Relaxed structures: In4AlP3As2

Films of In4AlP3As2 with (11-20) faces were cut to different thicknesses. Each has the bulk's composition, and bare surfaces. Indices refer to the conventional cell of the ordered crystal (R3m). The in-plane lattice was held at the bulk's, and all atoms relaxed.

In4AlP3As2 (R3m), relaxed in PBE (Quantum ESPRESSO):
{"group": "R3m", "cell": {"a": 4.211, "c": 51.569}, "sites": [["Al", "3a", 0, 0, 0.4016], ["As", "3a", 0, 0, 0.0537], ["As", "3a", 0, 0, 0.2493], ["In", "3a", 0, 0, 0.0017], ["In", "3a", 0, 0, 0.1976], ["In", "3a", 0, 0, 0.6017], ["In", "3a", 0, 0, 0.7977], ["P", "3a", 0, 0, 0.4476], ["P", "3a", 0, 0, 0.6516], ["P", "3a", 0, 0, 0.8476]]}

The (11-20) surface of In4AlP3As2 (R3m), 4.2 Å film, relaxed in PBE (Quantum ESPRESSO):
20
Lattice="17.3598 -0.0001 0 -1.0216 7.2223 0 0 0 15.1066" pbc="T T F"
As 4.245 1.659 6.095
P 11.493 0.271 6.307
P 7.365 4.605 6.275
P 0.132 5.915 6.268
As 14.289 3 6.351
In 6.554 2.369 7.194
In 9.627 5.279 7.219
In 2.388 6.627 7.219
Al 13.549 0.833 7.271
In 16.644 3.748 7.298
In 17.154 0.137 7.808
Al 13.038 4.444 7.835
In 10.138 1.668 7.887
In 2.899 3.015 7.887
In 6.043 5.98 7.912
P 7.876 0.994 8.832
P 0.643 2.304 8.839
P 10.983 3.883 8.799
As 13.779 6.611 8.756
As 3.735 5.27 9.012

The (11-20) surface of In4AlP3As2 (R3m), 6.3 Å film, relaxed in PBE (Quantum ESPRESSO):
30
Lattice="17.3598 -0.0001 0 -1.0216 7.2223 0 0 0 17.2132" pbc="T T F"
As 4.084 1.861 6.135
P 11.363 0.421 6.3
P 7.246 4.742 6.27
P -0.091 6.12 6.277
As 14.093 3.186 6.371
In 6.596 2.341 6.826
In 9.666 5.255 6.839
In 2.351 6.625 6.781
In 16.632 3.733 6.88
Al 13.54 0.869 7.001
P 7.888 0.972 8.607
In 10.467 1.329 8.607
P 0.629 2.354 8.607
In 3.227 2.644 8.607
P 10.956 3.877 8.607
Al 13.34 4.1 8.607
As 3.748 5.271 8.607
In 6.425 5.623 8.607
As 13.756 6.64 8.607
In -0.916 7.027 8.607
Al 13.54 0.869 10.212
In 16.632 3.733 10.333
In 6.596 2.341 10.387
In 9.666 5.255 10.374
In 2.351 6.625 10.432
As 14.093 3.186 10.842
P 11.363 0.421 10.913
P 7.246 4.742 10.943
P -0.091 6.12 10.936
As 4.084 1.861 11.078

The (11-20) surface of In4AlP3As2 (R3m), 8.4 Å film, relaxed in PBE (Quantum ESPRESSO):
40
Lattice="17.3598 -0.0001 0 -1.0216 7.2223 0 0 0 19.3199" pbc="T T F"
As 4.091 1.85 6.04
P 11.383 0.404 6.291
P 7.262 4.739 6.252
P -0.093 6.113 6.255
As 14.077 3.188 6.402
In 6.537 2.388 6.929
In 2.315 6.68 6.876
In 16.574 3.787 7.029
In 9.639 5.287 6.976
Al 13.507 0.901 7.126
In 3.125 2.751 8.381
In 10.385 1.395 8.458
Al 13.279 4.181 8.543
In 6.34 5.709 8.46
In -0.973 7.1 8.472
P 7.834 1.027 8.655
P 0.575 2.401 8.67
P 10.914 3.912 8.693
As 3.694 5.331 8.668
As 13.727 6.688 8.691
P 11.425 0.301 10.626
As 14.238 3.077 10.629
P 0.065 6.012 10.649
As 4.205 1.72 10.652
P 7.323 4.638 10.665
Al 13.79 0.57 10.777
In -0.462 3.489 10.847
In 6.85 2.098 10.86
In 9.874 5.006 10.862
In 2.615 6.362 10.939
Al 12.996 4.512 12.194
In 17.085 0.176 12.291
In 10.15 1.675 12.344
In 2.826 3.069 12.444
In 6.026 5.999 12.391
As 13.566 6.8 12.917
P 10.873 4.016 13.029
P 7.773 1.128 13.067
P 0.417 2.502 13.065
As 3.581 5.461 13.28
